Relaxed structures: TaRu

In TaRu, every Ru atom was replaced by Cu, Ag, Ir or Pt. Each began in the structure of TaRu, and the atoms and the lattice relaxed within its symmetry.

TaRu (Pm-3m), unstable to distortion according to a learned potential, relaxed in OFR2 (VASP):
{"group": "Pm-3m", "cell": {"a": 3.145}, "sites": [["Ru", "1b", 0.5, 0.5, 0.5], ["Ta", "1a", 0, 0, 0]]}

TaRu (Pm-3m), unstable to distortion according to a learned potential, relaxed in SCAN (VASP):
{"group": "Pm-3m", "cell": {"a": 3.139}, "sites": [["Ru", "1b", 0.5, 0.5, 0.5], ["Ta", "1a", 0, 0, 0]]}

TaCu (Pm-3m), unstable to distortion according to a learned potential, relaxed in OFR2 (VASP):
{"group": "Pm-3m", "cell": {"a": 3.085}, "sites": [["Cu", "1b", 0.5, 0.5, 0.5], ["Ta", "1a", 0, 0, 0]]}

TaCu (Pm-3m), unstable to distortion according to a learned potential, relaxed in SCAN (VASP):
{"group": "Pm-3m", "cell": {"a": 3.074}, "sites": [["Cu", "1b", 0.5, 0.5, 0.5], ["Ta", "1a", 0, 0, 0]]}

TaAg (Pm-3m), unstable to distortion according to a learned potential, relaxed in OFR2 (VASP):
{"group": "Pm-3m", "cell": {"a": 3.258}, "sites": [["Ag", "1b", 0.5, 0.5, 0.5], ["Ta", "1a", 0, 0, 0]]}

TaIr (Pm-3m), unstable to distortion according to a learned potential, relaxed in PBEsol (VASP):
{"group": "Pm-3m", "cell": {"a": 3.179}, "sites": [["Ir", "1b", 0.5, 0.5, 0.5], ["Ta", "1a", 0, 0, 0]]}

TaIr (Pm-3m), unstable to distortion according to a learned potential, relaxed in LDA (our DFT code):
{"group": "Pm-3m", "cell": {"a": 3.158}, "sites": [["Ir", "1b", 0.5, 0.5, 0.5], ["Ta", "1a", 0, 0, 0]]}

TaIr (Pm-3m), unstable to distortion according to a learned potential, relaxed in OFR2 (VASP):
{"group": "Pm-3m", "cell": {"a": 3.182}, "sites": [["Ir", "1b", 0.5, 0.5, 0.5], ["Ta", "1a", 0, 0, 0]]}

TaIr (Pm-3m), unstable to distortion according to a learned potential, relaxed in SCAN (VASP):
{"group": "Pm-3m", "cell": {"a": 3.163}, "sites": [["Ir", "1b", 0.5, 0.5, 0.5], ["Ta", "1a", 0, 0, 0]]}

TaPt (Pm-3m), unstable to distortion according to a learned potential, relaxed in OFR2 (VASP):
{"group": "Pm-3m", "cell": {"a": 3.215}, "sites": [["Pt", "1b", 0.5, 0.5, 0.5], ["Ta", "1a", 0, 0, 0]]}

TaPt (Pm-3m), unstable to distortion according to a learned potential, relaxed in SCAN (VASP):
{"group": "Pm-3m", "cell": {"a": 3.197}, "sites": [["Pt", "1b", 0.5, 0.5, 0.5], ["Ta", "1a", 0, 0, 0]]}

TaAg (Pm-3m), held on the lattice of TaRu, relaxed in r2SCAN (VASP):
{"group": "Pm-3m", "cell": {"a": 3.159}, "sites": [["Ag", "1b", 0.5, 0.5, 0.5], ["Ta", "1a", 0, 0, 0]]}

TaAg (Pm-3m), held on the lattice of TaRu, relaxed in PBEsol (VASP):
{"group": "Pm-3m", "cell": {"a": 3.14}, "sites": [["Ag", "1b", 0.5, 0.5, 0.5], ["Ta", "1a", 0, 0, 0]]}

TaAg (Pm-3m), held on the lattice of TaRu, relaxed in LDA (our DFT code):
{"group": "Pm-3m", "cell": {"a": 3.119}, "sites": [["Ag", "1b", 0.5, 0.5, 0.5], ["Ta", "1a", 0, 0, 0]]}

TaAg (Pm-3m), held on the lattice of TaRu, relaxed in OFR2 (VASP):
{"group": "Pm-3m", "cell": {"a": 3.145}, "sites": [["Ag", "1b", 0.5, 0.5, 0.5], ["Ta", "1a", 0, 0, 0]]}

TaAg (Pm-3m), held on the lattice of TaRu, relaxed in SCAN (VASP):
{"group": "Pm-3m", "cell": {"a": 3.139}, "sites": [["Ag", "1b", 0.5, 0.5, 0.5], ["Ta", "1a", 0, 0, 0]]}
